Relaxed structures: LaYO3

Hydrostatic pressure was applied to LaYO3. The atoms and the lattice relaxed at each pressure.

LaYO3 (R-3), relaxed in HSE06 (VASP):
{"group": "R-3", "cell": {"a": 5.962, "c": 15.534}, "sites": [["La", "6c", 0, 0, 0.1341], ["O", "18f", 0.0187, 0.2996, 0.253], ["Y", "6c", 0, 0, 0.3534]]}

LaYO3 (R-3), relaxed in WC (Quantum ESPRESSO):
{"group": "R-3", "cell": {"a": 5.961, "c": 15.351}, "sites": [["La", "6c", 0, 0, 0.1336], ["O", "18f", 0.0202, 0.2983, 0.2525], ["Y", "6c", 0, 0, 0.3545]]}

LaYO3 (R-3), relaxed in SCAN+rVV10 (VASP):
{"group": "R-3", "cell": {"a": 5.971, "c": 15.39}, "sites": [["La", "6c", 0, 0, 0.1331], ["O", "18f", 0.0194, 0.2989, 0.2527], ["Y", "6c", 0, 0, 0.3545]]}

LaYO3 (R-3), relaxed in SCAN (VASP):
{"group": "R-3", "cell": {"a": 5.975, "c": 15.457}, "sites": [["La", "6c", 0, 0, 0.1335], ["O", "18f", 0.019, 0.7199, 0.2528], ["Y", "6c", 0, 0, 0.3543]]}

LaYO3 (R-3), relaxed in AM05 (SIESTA):
{"group": "R-3", "cell": {"a": 5.974, "c": 15.401}, "sites": [["La", "6c", 0, 0, 0.1336], ["O", "18f", 0.02, 0.2972, 0.2526], ["Y", "6c", 0, 0, 0.3548]]}

LaYO3 (R-3), at 3 GPa, relaxed in HSE06 (VASP):
{"group": "R-3", "cell": {"a": 5.935, "c": 15.303}, "sites": [["La", "6c", 0, 0, 0.1332], ["O", "18f", 0.0196, 0.7206, 0.2527], ["Y", "6c", 0, 0, 0.3543]]}

LaYO3 (R-3), at 3 GPa, relaxed in PBEsol (VASP):
{"group": "R-3", "cell": {"a": 5.926, "c": 15.063}, "sites": [["La", "6c", 0, 0, 0.1323], ["O", "18f", 0.0208, 0.2976, 0.2521], ["Y", "6c", 0, 0, 0.3555]]}

LaYO3 (R-3), at 3 GPa, relaxed in r2SCAN (VASP):
{"group": "R-3", "cell": {"a": 5.959, "c": 15.254}, "sites": [["La", "6c", 0, 0, 0.1325], ["O", "18f", 0.0204, 0.7216, 0.2524], ["Y", "6c", 0, 0, 0.3549]]}

LaYO3 (R-3), at 3 GPa, relaxed in WC (Quantum ESPRESSO):
{"group": "R-3", "cell": {"a": 5.936, "c": 15.099}, "sites": [["La", "6c", 0, 0, 0.1323], ["O", "18f", 0.0212, 0.7235, 0.2521], ["Y", "6c", 0, 0, 0.3554]]}

LaYO3 (R-3), at 3 GPa, relaxed in SCAN+rVV10 (VASP):
{"group": "R-3", "cell": {"a": 5.948, "c": 15.138}, "sites": [["La", "6c", 0, 0, 0.1318], ["O", "18f", 0.0204, 0.7221, 0.2523], ["Y", "6c", 0, 0, 0.3555]]}

LaYO3 (R-3), at 3 GPa, relaxed in SCAN (VASP):
{"group": "R-3", "cell": {"a": 5.95, "c": 15.202}, "sites": [["La", "6c", 0, 0, 0.1322], ["O", "18f", 0.0201, 0.2985, 0.2524], ["Y", "6c", 0, 0, 0.3552]]}

LaYO3 (R-3), at 3 GPa, relaxed in AM05 (SIESTA):
{"group": "R-3", "cell": {"a": 5.949, "c": 15.147}, "sites": [["La", "6c", 0, 0, 0.1323], ["O", "18f", 0.0209, 0.7243, 0.2522], ["Y", "6c", 0, 0, 0.3558]]}

LaYO3 (R-3), at 6 GPa, relaxed in HSE06 (VASP):
{"group": "R-3", "cell": {"a": 5.912, "c": 15.08}, "sites": [["La", "6c", 0, 0, 0.1321], ["O", "18f", 0.0206, 0.2985, 0.2523], ["Y", "6c", 0, 0, 0.3552]]}

LaYO3 (R-3), at 6 GPa, relaxed in PBEsol (VASP):
{"group": "R-3", "cell": {"a": 5.906, "c": 14.805}, "sites": [["La", "6c", 0, 0, 0.1308], ["O", "18f", 0.0216, 0.7248, 0.2517], ["Y", "6c", 0, 0, 0.3566]]}

LaYO3 (R-3), at 6 GPa, relaxed in r2SCAN (VASP):
{"group": "R-3", "cell": {"a": 5.938, "c": 15.008}, "sites": [["La", "6c", 0, 0, 0.1313], ["O", "18f", 0.0215, 0.7234, 0.252], ["Y", "6c", 0, 0, 0.356]]}

LaYO3 (R-3), at 6 GPa, relaxed in WC (Quantum ESPRESSO):
{"group": "R-3", "cell": {"a": 5.916, "c": 14.843}, "sites": [["La", "6c", 0, 0, 0.1309], ["O", "18f", 0.022, 0.2969, 0.2517], ["Y", "6c", 0, 0, 0.3565]]}

LaYO3 (R-3), at 6 GPa, relaxed in SCAN+rVV10 (VASP):
{"group": "R-3", "cell": {"a": 5.926, "c": 14.908}, "sites": [["La", "6c", 0, 0, 0.1308], ["O", "18f", 0.0213, 0.2977, 0.2519], ["Y", "6c", 0, 0, 0.3564]]}

LaYO3 (R-3), at 6 GPa, relaxed in SCAN (VASP):
{"group": "R-3", "cell": {"a": 5.928, "c": 14.978}, "sites": [["La", "6c", 0, 0, 0.1312], ["O", "18f", 0.0209, 0.298, 0.252], ["Y", "6c", 0, 0, 0.3561]]}

LaYO3 (R-3), at 6 GPa, relaxed in AM05 (SIESTA):
{"group": "R-3", "cell": {"a": 5.926, "c": 14.884}, "sites": [["La", "6c", 0, 0, 0.1309], ["O", "18f", 0.0219, 0.726, 0.2518], ["Y", "6c", 0, 0, 0.357]]}

LaYO3 (R-3), at 9 GPa, relaxed in HSE06 (VASP):
{"group": "R-3", "cell": {"a": 5.894, "c": 14.844}, "sites": [["La", "6c", 0, 0, 0.1309], ["O", "18f", 0.0213, 0.7236, 0.252], ["Y", "6c", 0, 0, 0.3561]]}

LaYO3 (R-3), at 9 GPa, relaxed in PBEsol (VASP):
{"group": "R-3", "cell": {"a": 5.89, "c": 14.548}, "sites": [["La", "6c", 0, 0, 0.1292], ["O", "18f", 0.0222, 0.7264, 0.2513], ["Y", "6c", 0, 0, 0.3577]]}

LaYO3 (R-3), at 9 GPa, relaxed in r2SCAN (VASP):
{"group": "R-3", "cell": {"a": 5.92, "c": 14.758}, "sites": [["La", "6c", 0, 0, 0.1298], ["O", "18f", 0.0219, 0.7247, 0.2516], ["Y", "6c", 0, 0, 0.357]]}

LaYO3 (R-3), at 9 GPa, relaxed in WC (Quantum ESPRESSO):
{"group": "R-3", "cell": {"a": 5.899, "c": 14.588}, "sites": [["La", "6c", 0, 0, 0.1293], ["O", "18f", 0.0227, 0.7266, 0.2513], ["Y", "6c", 0, 0, 0.3576]]}

LaYO3 (R-3), at 9 GPa, relaxed in SCAN+rVV10 (VASP):
{"group": "R-3", "cell": {"a": 5.91, "c": 14.648}, "sites": [["La", "6c", 0, 0, 0.1292], ["O", "18f", 0.022, 0.7252, 0.2514], ["Y", "6c", 0, 0, 0.3575]]}

LaYO3 (R-3), at 9 GPa, relaxed in SCAN (VASP):
{"group": "R-3", "cell": {"a": 5.91, "c": 14.732}, "sites": [["La", "6c", 0, 0, 0.1297], ["O", "18f", 0.0219, 0.7246, 0.2516], ["Y", "6c", 0, 0, 0.357]]}

LaYO3 (R-3), at 9 GPa, relaxed in AM05 (SIESTA):
{"group": "R-3", "cell": {"a": 5.909, "c": 14.618}, "sites": [["La", "6c", 0, 0, 0.1293], ["O", "18f", 0.0225, 0.2951, 0.2514], ["Y", "6c", 0, 0, 0.3582]]}
